Relaxed structures: HfTa3C2

The amount of Na in HfTa3C2 was varied, by putting it in place of one Hf atom in cells of 36 and 24 atoms. In each cell the atoms and the lattice relaxed.

HfTa3C2 (P-3m1), relaxed in HISS:
{"group": "P-3m1", "cell": {"a": 6.269, "c": 5.015}, "sites": [["C", "1a", 0, 0, 0], ["C", "3e", 0, 0.5, 0], ["Hf", "2d", "1/3", "2/3", 0.2726], ["Ta", "6i", 0.1665, 0.333, 0.7574]]}

Na substituting for Hf in HfTa3C2 (P-3m1), 16.7% Na, relaxed in r2SCAN:
{"group": "R3", "cell": {"a": 10.912, "c": 15.085}, "sites": [["C", "9b", 0.0007, 0.1726, 0.6693], ["C", "9b", 0.0018, 0.6668, 0.3331], ["C", "9b", 0.1663, 0.4994, 0.9998], ["C", "9b", 0.1665, 0.0002, 0.9997], ["Hf", "3a", 0, 0, 0.2425], ["Hf", "3a", 0, 0, 0.9093], ["Hf", "9b", 0.0005, 0.3359, 0.7589], ["Na", "3a", 0, 0, 0.5711], ["Ta", "9b", 0.0001, 0.8376, 0.7453], ["Ta", "9b", 0.0007, 0.8297, 0.4132], ["Ta", "9b", 0.0018, 0.4993, 0.2532], ["Ta", "9b", 0.1649, 0.335, 0.2534], ["Ta", "9b", 0.1649, 0.8313, 0.9185], ["Ta", "9b", 0.1671, 0.1661, 0.0814]]}

Na substituting for Hf in HfTa3C2 (P-3m1), 16.7% Na, relaxed in PBEsol:
{"group": "R3", "cell": {"a": 10.844, "c": 15.011}, "sites": [["C", "9b", 0, 0.6686, 0.6662], ["C", "9b", 0.0006, 0.1723, 0.6691], ["C", "9b", 0.1663, 0.4995, 0.9999], ["C", "9b", 0.1666, 0.0001, 0.9998], ["Hf", "3a", 0, 0, 0.2429], ["Hf", "3a", 0, 0, 0.9098], ["Hf", "9b", 0.0006, 0.336, 0.7586], ["Na", "3a", 0, 0, 0.5706], ["Ta", "9b", 0.0007, 0.8295, 0.4134], ["Ta", "9b", 0.0016, 0.4992, 0.2532], ["Ta", "9b", 0.1627, 0.1626, 0.7455], ["Ta", "9b", 0.1649, 0.8313, 0.9185], ["Ta", "9b", 0.165, 0.3349, 0.2533], ["Ta", "9b", 0.1668, 0.6675, 0.7481]]}

Na substituting for Hf in HfTa3C2 (P-3m1), 16.7% Na, relaxed in r2SCAN+SOC:
{"group": "R3", "cell": {"a": 10.905, "c": 15.075}, "sites": [["C", "9b", 0.0006, 0.1726, 0.6692], ["C", "9b", 0.0019, 0.6668, 0.3331], ["C", "9b", 0.1663, 0.4994, 0.9999], ["C", "9b", 0.1665, 0.0002, 0.9997], ["Hf", "3a", 0, 0, 0.2426], ["Hf", "3a", 0, 0, 0.9093], ["Hf", "9b", 0.0005, 0.3358, 0.7588], ["Na", "3a", 0, 0, 0.5709], ["Ta", "9b", 0, 0.8375, 0.7453], ["Ta", "9b", 0.0006, 0.8297, 0.4133], ["Ta", "9b", 0.0017, 0.4992, 0.2531], ["Ta", "9b", 0.1648, 0.335, 0.2533], ["Ta", "9b", 0.165, 0.8313, 0.9185], ["Ta", "9b", 0.1671, 0.1661, 0.0815]]}

Na substituting for Hf in HfTa3C2 (P-3m1), 16.7% Na, relaxed in HSE06:
{"group": "R3", "cell": {"a": 10.899, "c": 15.099}, "sites": [["C", "9b", 0.0006, 0.1724, 0.0024], ["C", "9b", 0.0018, 0.6667, 0.6666], ["C", "9b", 0.1662, 0.4993, 0.3332], ["C", "9b", 0.1666, 0.0001, 0.3331], ["Hf", "3a", 0, 0, 0.2423], ["Hf", "3a", 0, 0, 0.5755], ["Hf", "9b", 0.0005, 0.3358, 0.0926], ["Na", "3a", 0, 0, 0.9038], ["Ta", "9b", 0.0003, 0.8377, 0.078], ["Ta", "9b", 0.0006, 0.8299, 0.7457], ["Ta", "9b", 0.0015, 0.499, 0.5872], ["Ta", "9b", 0.1647, 0.3348, 0.5874], ["Ta", "9b", 0.1649, 0.8313, 0.2524], ["Ta", "9b", 0.1669, 0.1657, 0.4142]]}

Na substituting for Hf in HfTa3C2 (P-3m1), 16.7% Na, relaxed in HISS:
{"group": "R3", "cell": {"a": 10.868, "c": 15.066}, "sites": [["C", "9b", 0.0006, 0.1724, 0.0023], ["C", "9b", 0.0018, 0.6669, 0.6667], ["C", "9b", 0.1662, 0.4992, 0.3332], ["C", "9b", 0.1665, 0, 0.3332], ["Hf", "3a", 0, 0, 0.2422], ["Hf", "3a", 0, 0, 0.5754], ["Hf", "9b", 0.0005, 0.3356, 0.0925], ["Na", "3a", 0, 0, 0.904], ["Ta", "9b", 0.0005, 0.8376, 0.078], ["Ta", "9b", 0.0006, 0.8304, 0.7456], ["Ta", "9b", 0.0015, 0.4989, 0.5872], ["Ta", "9b", 0.1648, 0.3348, 0.5874], ["Ta", "9b", 0.1649, 0.8313, 0.2525], ["Ta", "9b", 0.1669, 0.1656, 0.4143]]}

Na substituting for Hf in HfTa3C2 (P-3m1), 25% Na, relaxed in r2SCAN:
{"group": "P3m1", "cell": {"a": 6.297, "c": 10.066}, "sites": [["C", "1a", 0, 0, 0.0027], ["C", "1a", 0, 0, 0.4986], ["C", "3d", 0.5008, 0.0015, 0.5011], ["C", "3d", 0.5051, 0.0102, 0.9958], ["Hf", "1b", "1/3", "2/3", 0.6367], ["Hf", "1c", "2/3", "1/3", 0.3641], ["Hf", "1c", "2/3", "1/3", 0.8575], ["Na", "1b", "1/3", "2/3", 0.1412], ["Ta", "3d", 0.1671, 0.3341, 0.3795], ["Ta", "3d", 0.1683, 0.3366, 0.882], ["Ta", "3d", 0.3327, 0.1664, 0.622], ["Ta", "3d", 0.3406, 0.1703, 0.1193]]}

Na substituting for Hf in HfTa3C2 (P-3m1), 25% Na, relaxed in PBEsol:
{"group": "P3m1", "cell": {"a": 6.257, "c": 10.019}, "sites": [["C", "1a", 0, 0, 0.0027], ["C", "1a", 0, 0, 0.499], ["C", "3d", 0.5007, 0.0014, 0.5009], ["C", "3d", 0.5049, 0.0099, 0.996], ["Hf", "1b", "1/3", "2/3", 0.636], ["Hf", "1c", "2/3", "1/3", 0.3649], ["Hf", "1c", "2/3", "1/3", 0.8573], ["Na", "1b", "1/3", "2/3", 0.1418], ["Ta", "3d", 0.1669, 0.3338, 0.3794], ["Ta", "3d", 0.168, 0.336, 0.8817], ["Ta", "3d", 0.3325, 0.1663, 0.6221], ["Ta", "3d", 0.3406, 0.1703, 0.1193]]}

Na substituting for Hf in HfTa3C2 (P-3m1), 25% Na, relaxed in r2SCAN+SOC:
{"group": "P3m1", "cell": {"a": 6.294, "c": 10.057}, "sites": [["C", "1a", 0, 0, 0.0025], ["C", "1a", 0, 0, 0.4987], ["C", "3d", 0.5007, 0.0014, 0.501], ["C", "3d", 0.5051, 0.0102, 0.9957], ["Hf", "1b", "1/3", "2/3", 0.6367], ["Hf", "1c", "2/3", "1/3", 0.3642], ["Hf", "1c", "2/3", "1/3", 0.8577], ["Na", "1b", "1/3", "2/3", 0.1415], ["Ta", "3d", 0.1669, 0.3338, 0.3796], ["Ta", "3d", 0.1683, 0.3366, 0.882], ["Ta", "3d", 0.3327, 0.1664, 0.622], ["Ta", "3d", 0.3405, 0.1703, 0.1193]]}

Na substituting for Hf in HfTa3C2 (P-3m1), 25% Na, relaxed in HSE06:
{"group": "P3m1", "cell": {"a": 6.29, "c": 10.074}, "sites": [["C", "1a", 0, 0, 0.003], ["C", "1a", 0, 0, 0.4987], ["C", "3d", 0.5008, 0.0017, 0.5009], ["C", "3d", 0.505, 0.01, 0.9959], ["Hf", "1b", "1/3", "2/3", 0.637], ["Hf", "1c", "2/3", "1/3", 0.3639], ["Hf", "1c", "2/3", "1/3", 0.8571], ["Na", "1b", "1/3", "2/3", 0.1417], ["Ta", "3d", 0.1668, 0.3335, 0.3805], ["Ta", "3d", 0.1681, 0.3362, 0.8828], ["Ta", "3d", 0.3328, 0.1664, 0.6212], ["Ta", "3d", 0.3408, 0.1704, 0.1181]]}

Na substituting for Hf in HfTa3C2 (P-3m1), 25% Na, relaxed in HISS:
{"group": "P3m1", "cell": {"a": 6.275, "c": 10.048}, "sites": [["C", "1a", 0, 0, 0.003], ["C", "1a", 0, 0, 0.4983], ["C", "3d", 0.5008, 0.0016, 0.5009], ["C", "3d", 0.505, 0.01, 0.9959], ["Hf", "1b", "1/3", "2/3", 0.6371], ["Hf", "1c", "2/3", "1/3", 0.3637], ["Hf", "1c", "2/3", "1/3", 0.8574], ["Na", "1b", "1/3", "2/3", 0.1415], ["Ta", "3d", 0.1668, 0.3337, 0.3807], ["Ta", "3d", 0.1681, 0.3362, 0.8828], ["Ta", "3d", 0.3326, 0.1663, 0.6212], ["Ta", "3d", 0.3406, 0.1703, 0.1182]]}
